Relaxed structures: Ca2BiNbO6

A uniaxial stress strained Ca2BiNbO6 along [010]. Positive strain is tensile. Indices refer to the conventional cell of the ordered crystal (C2/m). The atoms and the rest of the lattice relaxed, so that the only stress is the imposed one.

Ca2BiNbO6 (C2/m), -1% uniaxial strain along [010], relaxed in HSE06 (VASP):
{"group": "C2/m", "cell": {"a": 9.889, "b": 5.791, "c": 5.774, "beta": 123.43}, "sites": [["Bi", "2a", 0, 0, 0], ["Ca", "4i", 0.2465, 0, 0.7139], ["Nb", "2d", 0, 0.5, 0.5], ["O", "4i", 0.2204, 0.5, 0.8529], ["O", "8j", 0.0756, 0.2631, 0.3501]]}

Ca2BiNbO6 (C2/m), -1% uniaxial strain along [010], relaxed in PBEsol (VASP):
{"group": "C2/m", "cell": {"a": 9.85, "b": 5.772, "c": 5.769, "beta": 123.32}, "sites": [["Bi", "2a", 0, 0, 0], ["Ca", "4i", 0.2464, 0, 0.7128], ["Nb", "2d", 0, 0.5, 0.5], ["O", "4i", 0.2204, 0.5, 0.8564], ["O", "8j", 0.0782, 0.2621, 0.3524]]}

Ca2BiNbO6 (C2/m), -1% uniaxial strain along [010], relaxed in r2SCAN (VASP):
{"group": "C2/m", "cell": {"a": 9.904, "b": 5.791, "c": 5.799, "beta": 123.34}, "sites": [["Bi", "2a", 0, 0, 0], ["Ca", "4i", 0.2462, 0, 0.7141], ["Nb", "2d", 0, 0.5, 0.5], ["O", "4i", 0.2206, 0.5, 0.854], ["O", "8j", 0.0767, 0.2623, 0.351]]}

Ca2BiNbO6 (C2/m), -2% uniaxial strain along [010], relaxed in HSE06 (VASP):
{"group": "C2/m", "cell": {"a": 9.895, "b": 5.733, "c": 5.794, "beta": 123.31}, "sites": [["Bi", "2a", 0, 0, 0], ["Ca", "4i", 0.2459, 0, 0.7143], ["Nb", "2d", 0, 0.5, 0.5], ["O", "4i", 0.22, 0.5, 0.8518], ["O", "8j", 0.076, 0.2619, 0.3507]]}

Ca2BiNbO6 (C2/m), -2% uniaxial strain along [010], relaxed in PBEsol (VASP):
{"group": "C2/m", "cell": {"a": 9.854, "b": 5.714, "c": 5.789, "beta": 123.19}, "sites": [["Bi", "2a", 0, 0, 0], ["Ca", "4i", 0.246, 0, 0.7134], ["Nb", "2d", 0, 0.5, 0.5], ["O", "4i", 0.2199, 0.5, 0.8553], ["O", "8j", 0.0786, 0.2609, 0.3531]]}

Ca2BiNbO6 (C2/m), -2% uniaxial strain along [010], relaxed in r2SCAN (VASP):
{"group": "C2/m", "cell": {"a": 9.909, "b": 5.733, "c": 5.819, "beta": 123.21}, "sites": [["Bi", "2a", 0, 0, 0], ["Ca", "4i", 0.2458, 0, 0.7147], ["Nb", "2d", 0, 0.5, 0.5], ["O", "4i", 0.2202, 0.5, 0.8529], ["O", "8j", 0.0771, 0.2611, 0.3516]]}

Ca2BiNbO6 (C2/m), -3% uniaxial strain along [010], relaxed in HSE06 (VASP):
{"group": "C2/m", "cell": {"a": 9.9, "b": 5.674, "c": 5.814, "beta": 123.19}, "sites": [["Bi", "2a", 0, 0, 0], ["Ca", "4i", 0.2455, 0, 0.7148], ["Nb", "2d", 0, 0.5, 0.5], ["O", "4i", 0.2196, 0.5, 0.8507], ["O", "8j", 0.0763, 0.2608, 0.3514]]}

Ca2BiNbO6 (C2/m), -3% uniaxial strain along [010], relaxed in PBEsol (VASP):
{"group": "C2/m", "cell": {"a": 9.859, "b": 5.656, "c": 5.81, "beta": 123.07}, "sites": [["Bi", "2a", 0, 0, 0], ["Ca", "4i", 0.2456, 0, 0.714], ["Nb", "2d", 0, 0.5, 0.5], ["O", "4i", 0.2195, 0.5, 0.8541], ["O", "8j", 0.0789, 0.2598, 0.3537]]}

Ca2BiNbO6 (C2/m), -3% uniaxial strain along [010], relaxed in r2SCAN (VASP):
{"group": "C2/m", "cell": {"a": 9.914, "b": 5.674, "c": 5.839, "beta": 123.08}, "sites": [["Bi", "2a", 0, 0, 0], ["Ca", "4i", 0.2454, 0, 0.7154], ["Nb", "2d", 0, 0.5, 0.5], ["O", "4i", 0.2198, 0.5, 0.8518], ["O", "8j", 0.0774, 0.26, 0.3522]]}

Ca2BiNbO6 (C2/m), -3% uniaxial strain along [010], other dimensions held, relaxed in HSE06 (VASP):
{"group": "C2/m", "cell": {"a": 9.885, "b": 5.674, "c": 5.754, "beta": 123.55}, "sites": [["Bi", "2a", 0, 0, 0], ["Ca", "4i", 0.2468, 0, 0.7162], ["Nb", "2d", 0, 0.5, 0.5], ["O", "4i", 0.2208, 0.5, 0.8538], ["O", "8j", 0.0767, 0.2615, 0.3514]]}

Ca2BiNbO6 (C2/m), -3% uniaxial strain along [010], other dimensions held, relaxed in PBEsol (VASP):
{"group": "C2/m", "cell": {"a": 9.846, "b": 5.656, "c": 5.748, "beta": 123.44}, "sites": [["Bi", "2a", 0, 0, 0], ["Ca", "4i", 0.247, 0, 0.7154], ["Nb", "2d", 0, 0.5, 0.5], ["O", "4i", 0.2209, 0.5, 0.8571], ["O", "8j", 0.0793, 0.2606, 0.3538]]}

Ca2BiNbO6 (C2/m), -3% uniaxial strain along [010], other dimensions held, relaxed in r2SCAN (VASP):
{"group": "C2/m", "cell": {"a": 9.901, "b": 5.674, "c": 5.779, "beta": 123.47}, "sites": [["Bi", "2a", 0, 0, 0], ["Ca", "4i", 0.2468, 0, 0.7167], ["Nb", "2d", 0, 0.5, 0.5], ["O", "4i", 0.2211, 0.5, 0.8547], ["O", "8j", 0.0777, 0.2608, 0.3522]]}
